Crystal record: HfZrSiGe (Pmma)

HfZrSiGe was derived from HfTiSiGe (Pmm2; itself made from TiSi by substitution) by replacing Ti by Zr.

Method
We optimised the atoms and lattice with plane-wave PBE, keeping the symmetry. For comparison we relaxed it with r2SCAN.

Computing times, on virtual CPUs of a shared Intel Xeon (Granite Rapids) server
Method | k-points | One run
PBE | 9×5×8 | 95 s on 1 CPU
r2SCAN | 9×5×8 | 2 min on 1 CPU
One run is the wall time to compute the 8-atom cell from scratch, at fixed geometry with those k-points, plus any analysis of its bands, orbitals and charges, which differs between methods.

A machine-learned potential finds that this structure, once disturbed, distorts and gains at least 258 meV per atom. The density of states is a broadened average over interpolated bands, and can be 20% or more from the value at the Fermi level itself.

Structure
The crystal is orthorhombic (Pmma). Its primitive cell in POSCAR format:
HfZrSiGe
1.0
3.9453 0 0
0 7.5796 0
0 0 4.9871
Si Zr Ge Hf
2 2 2 2
Direct
0 0.75 0.5508
0 0.25 0.5508
0.5 0.5 0.5207
0.5 0 0.5808
0.5 0.25 0.0508
0.5 0.75 0.0508
0 0.5 0.0198
0 0 0.0817

Stability
At 0 K, PBE finds it unstable, with imaginary vibration at the zone centre (down to 27i cm⁻¹). The machine-learned potential MACE-MPA-0 relaxes the crystal into a higher symmetry, or very nearly so.

Properties
Formation energy (eV/atom): PBE gives −0.518, r2SCAN gives −0.533
Volume per atom (Å³): PBE gives 18.64, r2SCAN gives 18.51
Bulk modulus (GPa): PBE gives 113
Density of states within 0.4 eV of E_F (states/eV per atom): PBE gives 0.45, r2SCAN gives 0.38
Shear modulus (GPa): PBE gives 38
Debye temperature from elasticity (K): PBE gives 270

It has no band gap in PBE, and the states at the Fermi level are mainly Hf d and Zr d.